Hexagonal Al4AsP3 from first principles

Al4AsP3 was derived from GaAs (F-43m) by relaxing it anew from the wurtzite structure, then replacing Ga by Al, then replacing 75% of the As by P in an ordered pattern.

VASP relaxed the cell in PBEsol, with PBE PAW potentials (Al, P, As), a 370 eV cutoff, Gaussian smearing of 0.02 eV. A copy was also relaxed with the machine-learned potential PET-OMat-S.

Computing times, on virtual CPUs of a shared server
Method | k-points | One run
PBEsol (VASP) | 4×4×4 | 1.8 min on 1 CPU
PET-OMat-S | n/a | under 1 s on 1 CPU
One run is the wall time to compute the 16-atom cell from scratch, at fixed geometry with those k-points, plus any analysis of its bands, orbitals and charges, which differs between methods.

The formation energy's elemental references include orthorhombic P.

The crystal is hexagonal (P63mc). Its primitive cell in POSCAR format:
Al4AsP3
1.0
0 0 6.3986
7.7952 0 0
-3.8976 6.7508 0
Al P As
8 6 2
Direct
0.0028 0.1632 0.3264
0.0028 0.1632 0.8368
0.9899 0.6667 0.3333
0.0028 0.6736 0.8368
0.5028 0.3264 0.1632
0.4899 0.3333 0.6667
0.5028 0.8368 0.1632
0.5028 0.8368 0.6736
0.3745 0.1658 0.3317
0.3745 0.1658 0.8342
0.3745 0.6683 0.8342
0.8745 0.3317 0.1658
0.8745 0.8342 0.1658
0.8745 0.8342 0.6683
0.374 0.6667 0.3333
0.874 0.3333 0.6667

Property | PBEsol | PET-OMat-S
Band gap (eV) | 1.62 | n/a
Formation energy (eV/atom) | −0.533 | −0.587
Volume per atom (Å³) | 21.04 | 21.49
Bulk modulus (GPa) | n/a | 78

In PBEsol the gap is direct in this ordered cell; the valence edge is mainly P p and As p; the conduction edge is mainly Al s and Al p.

At 0 K, PET-OMat-S finds no imaginary vibration in a supercell of 32 atoms. Its PBEsol energy of mixing from AlAs and AlP in the P63mc structure is +3 meV/atom.